YPd5Si (P4/mmm)

The starting structure is a calculated one from the Alexandria database (agm005801491).

We optimised the atoms and lattice with plane-wave r2SCAN in our DFT code, keeping the symmetry. For comparison we relaxed it with the hybrid HSE06 (our DFT code) and PBEsol (our DFT code).

Computing times, on virtual CPUs of a shared Intel Xeon server
Method | k-points | One run
r2SCAN (our DFT code) | 9×9×5 | 68 s on 1 CPU
PBEsol (our DFT code) | 9×9×5 | 40 s on 1 CPU
OFR2 (VASP) | 9×9×5 | not given
r2SCAN+rVV10 (our DFT code) | 9×9×5 | 42 s on 1 CPU
HISS (our DFT code) | 7×7×4 | 72 s on 4 CPUs
HSE06 (our DFT code) | 7×7×4 | 63 s on 4 CPUs
One run is the wall time to compute the 7-atom cell from scratch, at fixed geometry with those k-points, plus any analysis of its bands, orbitals and charges, which differs between methods.

The resistivity is only the part that phonons cause in a perfect, ordered crystal, by the Boltzmann equation with harmonic phonons and no thermal expansion. In tests, half of 74 compounds measured 1.1 to 2 times r2SCAN's value, or 1.2 to 2.1 times PBEsol's, in part from their defects. A quarter measured more, carbides often several times as much, and a few about a third less than was computed. The mean over directions is the inverse of the mean conductivity, and is near a polycrystal's value. HSE06 tends to make a metal's bands too wide and its moments too large, so a GGA is often nearer to measurement.

The crystal is tetragonal (P4/mmm). Its primitive cell in extended XYZ format, in Å:
7
Lattice="4.011 0 0 0 4.011 0 0 0 7.0965" pbc="T T T"
Si 2.006 2.006 3.548
Y 0 0 0
Pd 2.006 2.006 0
Pd 0 2.006 2.141
Pd 0 2.006 4.956
Pd 2.006 0 2.141
Pd 2.006 0 4.956

At 0 K, r2SCAN finds no imaginary vibration in a supercell of 126 atoms.

Property | Method and value
Formation energy (eV/atom) | r2SCAN gives −0.847, HSE06 gives −1.020, PBEsol gives −0.840
Volume per atom (Å³) | r2SCAN gives 16.31, HSE06 gives 16.27, PBEsol gives 15.95
Resistivity from phonons at 300 K (mean over directions), in μΩ cm | r2SCAN gives 6.16, PBEsol gives 6.09
Bulk modulus (GPa) | PBEsol gives 163

It has no band gap in r2SCAN. It has none in HISS or HSE06 either.